Relaxed structures: RbCrCl3

One point defect at a time was put into RbCrCl3: Cr vacancy (4-fold site); Cl interstitial. The perfect cell has 30 atoms. Its lattice was held, and the atoms relaxed.

RbCrCl3 (P-1), spin-polarized, not the ground state, relaxed in r2SCAN:
{"group": "P-1", "cell": {"a": 6.345, "b": 7.013, "c": 7.035, "alpha": 60.11, "beta": 86.26, "gamma": 90.0}, "sites": [["Cl", "2i", 0.1731, 0.8343, 0.3312], ["Cl", "2i", 0.2856, 0.3172, 0.8418], ["Cl", "2i", 0.2865, 0.8407, 0.8415], ["Cr", "1a", 0, 0, 0], ["Cr", "1d", 0.5, 0, 0], ["Rb", "2i", 0.2655, 0.3337, 0.3325]]}

RbCrCl3 (started in P-1), spin-polarized, not the ground state, relaxed in PBEsol (doubtful: it relaxed to a cell whose proportions differ from the given one's by over 8%):
{"group": "C2/m", "cell": {"a": 12.053, "b": 6.922, "c": 6.186, "beta": 93.7}, "sites": [["Cl", "4i", 0.165, 0, 0.8181], ["Cl", "8j", 0.0795, 0.239, 0.2821], ["Cr", "2a", 0, 0, 0], ["Cr", "2c", 0, 0, 0.5], ["Rb", "4i", 0.1665, 0.5, 0.7375]]}

A neutral Cr vacancy (4-fold site) in RbCrCl3 (P-1), 30-atom cell, spin-polarized, not the ground state, relaxed in r2SCAN:
{"group": "P-1", "cell": {"a": 9.161, "b": 9.457, "c": 9.776, "alpha": 78.41, "beta": 80.13, "gamma": 81.53}, "sites": [["Cl", "2i", 0.0591, 0.7351, 0.912], ["Cl", "2i", 0.0657, 0.2365, 0.3934], ["Cl", "2i", 0.0985, 0.9386, 0.2507], ["Cl", "2i", 0.2583, 0.5622, 0.4114], ["Cl", "2i", 0.259, 0.4109, 0.1091], ["Cl", "2i", 0.2766, 0.1172, 0.9492], ["Cl", "2i", 0.3968, 0.5597, 0.7248], ["Cl", "2i", 0.4028, 0.229, 0.5642], ["Cl", "2i", 0.4043, 0.1, 0.2567], ["Cr", "1h", 0.5, 0.5, 0.5], ["Cr", "2i", 0.1642, 0.1699, 0.1674], ["Cr", "2i", 0.3355, 0.3284, 0.3383], ["Rb", "2i", 0.0849, 0.4052, 0.7576], ["Rb", "2i", 0.2402, 0.9165, 0.5836], ["Rb", "2i", 0.3941, 0.761, 0.0745]]}

A neutral Cr vacancy (4-fold site) in RbCrCl3 (P-1), 30-atom cell, spin-polarized, not the ground state, relaxed in PBEsol (doubtful: it relaxed to a cell whose proportions differ from the given one's by over 8%):
{"group": "P-1", "cell": {"a": 9.042, "b": 9.284, "c": 9.559, "alpha": 79.14, "beta": 80.72, "gamma": 81.84}, "sites": [["Cl", "2i", 0.0601, 0.7334, 0.9088], ["Cl", "2i", 0.0723, 0.2415, 0.3985], ["Cl", "2i", 0.0999, 0.9387, 0.2547], ["Cl", "2i", 0.2576, 0.5657, 0.4127], ["Cl", "2i", 0.2606, 0.4119, 0.1086], ["Cl", "2i", 0.2754, 0.1154, 0.9472], ["Cl", "2i", 0.4017, 0.5625, 0.7272], ["Cl", "2i", 0.4064, 0.2348, 0.5666], ["Cl", "2i", 0.4077, 0.1008, 0.258], ["Cr", "1h", 0.5, 0.5, 0.5], ["Cr", "2i", 0.1663, 0.1711, 0.1688], ["Cr", "2i", 0.3361, 0.3304, 0.3393], ["Rb", "2i", 0.0861, 0.4074, 0.761], ["Rb", "2i", 0.2357, 0.9167, 0.5843], ["Rb", "2i", 0.3947, 0.7641, 0.0757]]}

A neutral Cr vacancy (4-fold site) in RbCrCl3 (P-1), 30-atom cell, spin-polarized, not the ground state, relaxed in HSE06:
{"group": "P-1", "cell": {"a": 9.199, "b": 9.626, "c": 10.075, "alpha": 77.57, "beta": 79.9, "gamma": 81.93}, "sites": [["Cl", "2i", 0.0535, 0.7335, 0.9116], ["Cl", "2i", 0.0632, 0.2355, 0.3877], ["Cl", "2i", 0.0999, 0.9463, 0.2491], ["Cl", "2i", 0.2597, 0.4121, 0.1159], ["Cl", "2i", 0.2633, 0.5596, 0.4093], ["Cl", "2i", 0.2823, 0.1272, 0.9588], ["Cl", "2i", 0.3938, 0.5644, 0.7149], ["Cl", "2i", 0.3959, 0.2285, 0.5632], ["Cl", "2i", 0.4013, 0.1062, 0.2606], ["Cr", "1h", 0.5, 0.5, 0.5], ["Cr", "2i", 0.1662, 0.175, 0.1702], ["Cr", "2i", 0.335, 0.3298, 0.3407], ["Rb", "2i", 0.0902, 0.407, 0.7649], ["Rb", "2i", 0.2405, 0.9185, 0.5772], ["Rb", "2i", 0.3819, 0.7696, 0.0695]]}

A neutral Cl interstitial in RbCrCl3 (P-1), 30-atom cell, spin-polarized, not the ground state, relaxed in r2SCAN:
{"group": "P-1", "cell": {"a": 9.161, "b": 9.457, "c": 9.776, "alpha": 78.41, "beta": 80.13, "gamma": 81.53}, "sites": [["Cl", "1f", 0.5, 0, 0.5], ["Cl", "2i", 0.0379, 0.4103, 0.2479], ["Cl", "2i", 0.0957, 0.2708, 0.938], ["Cl", "2i", 0.1324, 0.9382, 0.7868], ["Cl", "2i", 0.1822, 0.0959, 0.4068], ["Cl", "2i", 0.2246, 0.9458, 0.113], ["Cl", "2i", 0.2874, 0.3696, 0.5594], ["Cl", "2i", 0.3724, 0.6869, 0.6137], ["Cl", "2i", 0.4178, 0.6076, 0.2838], ["Cl", "2i", 0.4358, 0.252, 0.1206], ["Cr", "1a", 0, 0, 0], ["Cr", "1h", 0.5, 0.5, 0.5], ["Cr", "2i", 0.1288, 0.1865, 0.1773], ["Cr", "2i", 0.3957, 0.2259, 0.3733], ["Rb", "2i", 0.0727, 0.7205, 0.3992], ["Rb", "2i", 0.2485, 0.5733, 0.9545], ["Rb", "2i", 0.4187, 0.1016, 0.8117]]}

A neutral Cl interstitial in RbCrCl3 (P-1), 30-atom cell, spin-polarized, not the ground state, relaxed in PBEsol:
{"group": "P-1", "cell": {"a": 9.042, "b": 9.284, "c": 9.559, "alpha": 79.14, "beta": 80.72, "gamma": 81.84}, "sites": [["Cl", "1f", 0.5, 0, 0.5], ["Cl", "2i", 0.0339, 0.4099, 0.2404], ["Cl", "2i", 0.0877, 0.2603, 0.9356], ["Cl", "2i", 0.1291, 0.9353, 0.7857], ["Cl", "2i", 0.179, 0.0959, 0.4078], ["Cl", "2i", 0.2241, 0.9426, 0.1131], ["Cl", "2i", 0.2769, 0.3656, 0.562], ["Cl", "2i", 0.3732, 0.6913, 0.6144], ["Cl", "2i", 0.4185, 0.6045, 0.2781], ["Cl", "2i", 0.4283, 0.2469, 0.1216], ["Cr", "1a", 0, 0, 0], ["Cr", "1h", 0.5, 0.5, 0.5], ["Cr", "2i", 0.1286, 0.1835, 0.1761], ["Cr", "2i", 0.3921, 0.2268, 0.377], ["Rb", "2i", 0.0812, 0.715, 0.4072], ["Rb", "2i", 0.2541, 0.5712, 0.9538], ["Rb", "2i", 0.4167, 0.1039, 0.8092]]}

A neutral Cl interstitial in RbCrCl3 (P-1), 30-atom cell, spin-polarized, not the ground state, relaxed in HSE06:
{"group": "P-1", "cell": {"a": 9.199, "b": 9.626, "c": 10.075, "alpha": 77.57, "beta": 79.9, "gamma": 81.93}, "sites": [["Cl", "1f", 0.5, 0, 0.5], ["Cl", "2i", 0.0386, 0.4071, 0.24], ["Cl", "2i", 0.1017, 0.2695, 0.9391], ["Cl", "2i", 0.1328, 0.9354, 0.7949], ["Cl", "2i", 0.1838, 0.0993, 0.4006], ["Cl", "2i", 0.2217, 0.9503, 0.1138], ["Cl", "2i", 0.291, 0.3664, 0.5552], ["Cl", "2i", 0.3761, 0.6763, 0.6197], ["Cl", "2i", 0.4129, 0.6171, 0.2964], ["Cl", "2i", 0.4378, 0.2539, 0.1269], ["Cr", "1a", 0, 0, 0], ["Cr", "1h", 0.5, 0.5, 0.5], ["Cr", "2i", 0.1315, 0.1874, 0.174], ["Cr", "2i", 0.3969, 0.228, 0.3723], ["Rb", "2i", 0.0735, 0.7297, 0.4093], ["Rb", "2i", 0.2416, 0.5746, 0.9551], ["Rb", "2i", 0.4183, 0.0979, 0.8075]]}
